Relaxed structures: TaRuCoAl

In TaRuCoAl, every Ru atom was replaced by Ir or Pt. Each began in the structure of TaRuCoAl, and the atoms and the lattice relaxed within its symmetry.

TaRuCoAl (P4mm), relaxed in MS-B86bl (VASP):
{"group": "P4mm", "cell": {"a": 3.079, "c": 5.815}, "sites": [["Al", "1a", 0, 0, 0.4923], ["Co", "1b", 0.5, 0.5, 0.2501], ["Ru", "1b", 0.5, 0.5, 0.746], ["Ta", "1a", 0, 0, 0.0116]]}

TaIrCoAl (P4mm), relaxed in MS-B86bl (VASP):
{"group": "P4mm", "cell": {"a": 2.845, "c": 6.725}, "sites": [["Al", "1a", 0, 0, 0.4874], ["Co", "1b", 0.5, 0.5, 0.2728], ["Ir", "1b", 0.5, 0.5, 0.728], ["Ta", "1a", 0, 0, 0.0118]]}

TaPtCoAl (P4mm), relaxed in PBEsol (our DFT code):
{"group": "P4mm", "cell": {"a": 2.81, "c": 6.926}, "sites": [["Al", "1a", 0, 0, 0.4761], ["Co", "1b", 0.5, 0.5, 0.276], ["Pt", "1b", 0.5, 0.5, 0.7249], ["Ta", "1a", 0, 0, 0.023]]}

TaPtCoAl (P4mm), relaxed in LDA (VASP):
{"group": "P4mm", "cell": {"a": 2.793, "c": 6.883}, "sites": [["Al", "1a", 0, 0, 0.4754], ["Co", "1b", 0.5, 0.5, 0.2763], ["Pt", "1b", 0.5, 0.5, 0.7245], ["Ta", "1a", 0, 0, 0.0238]]}

TaPtCoAl (P4mm), relaxed in r2SCAN (our DFT code):
{"group": "P4mm", "cell": {"a": 2.814, "c": 6.97}, "sites": [["Al", "1a", 0, 0, 0.4765], ["Co", "1b", 0.5, 0.5, 0.278], ["Pt", "1b", 0.5, 0.5, 0.7227], ["Ta", "1a", 0, 0, 0.0228]]}

TaPtCoAl (P4mm), relaxed in MS-B86bl (VASP):
{"group": "P4mm", "cell": {"a": 2.807, "c": 6.973}, "sites": [["Al", "1a", 0, 0, 0.4776], ["Co", "1b", 0.5, 0.5, 0.2766], ["Pt", "1b", 0.5, 0.5, 0.7241], ["Ta", "1a", 0, 0, 0.0217]]}
